Trigonal Al6VGaO12 from first principles

Al6VGaO12 was modelled from Al2O3 (R-3c) by replacing 25% of the Al by Ga in an ordered pattern, then rearranging the Ga and Al atoms into a pattern of space group R-3, then replacing 50% of the Ga by V in an ordered pattern.

Method
PBEsol: plane-wave DFT (VASP), gave the structure
SevenNet-l3i5: machine-learned potential, relaxed for itself
SCAN: meta-GGA DFT (VASP), at the PBEsol geometry

Computing times, on virtual CPUs of a shared server
Method | k-points | One run
PBEsol (VASP) | 8×8×8 | 3.2 min on 16 CPUs
SCAN (VASP) | 8×8×8 | 10 min on 16 CPUs
SevenNet-l3i5 | n/a | 2 s on 1 CPU
One run is the wall time to compute the 20-atom cell from scratch, at fixed geometry with those k-points, plus any analysis of its bands, orbitals and charges, which differs between methods.

The spins were started parallel, and another order may lie lower.

Structure
data_Al6VGaO12
_symmetry_space_group_name_H-M 'R3'
_symmetry_Int_Tables_number 146
_cell_length_a 4.833
_cell_length_b 4.833
_cell_length_c 26.398
_cell_angle_alpha 90
_cell_angle_beta 90
_cell_angle_gamma 120
loop_
_atom_site_label
_atom_site_fract_x
_atom_site_fract_y
_atom_site_fract_z
O1 0.0275 0.3609 0.2872
O2 0.0105 0.3108 0.1171
O3 0.6554 0.0238 0.2055
O4 0.0273 0.6663 0.0356
V1 0 0 0.171
Al1 0 0 0.6706
Al2 0 0 0.067
Al3 0 0 0.5705
Al4 0 0 0.4181
Al5 0 0 0.9211
Al6 0 0 0.3178
Ga1 0 0 0.8164

Stability
At 0 K, SevenNet-l3i5 finds no imaginary vibration in a supercell of 80 atoms. Its PBEsol energy of mixing from Al3GaO6 and Al3VO6 in the R-3 structure is +23 meV/atom.

Properties
Property | Method and value
Band gap (eV) | PBEsol gives 0.00, SCAN gives 1.16
Formation energy (eV/atom) | PBEsol gives −2.861
Spin moment per atom (μB) | PBEsol gives 0.10, SCAN gives 0.10
Volume per atom (Å³) | PBEsol gives 8.90, SevenNet-l3i5 gives 9.18

It has no band gap in PBEsol.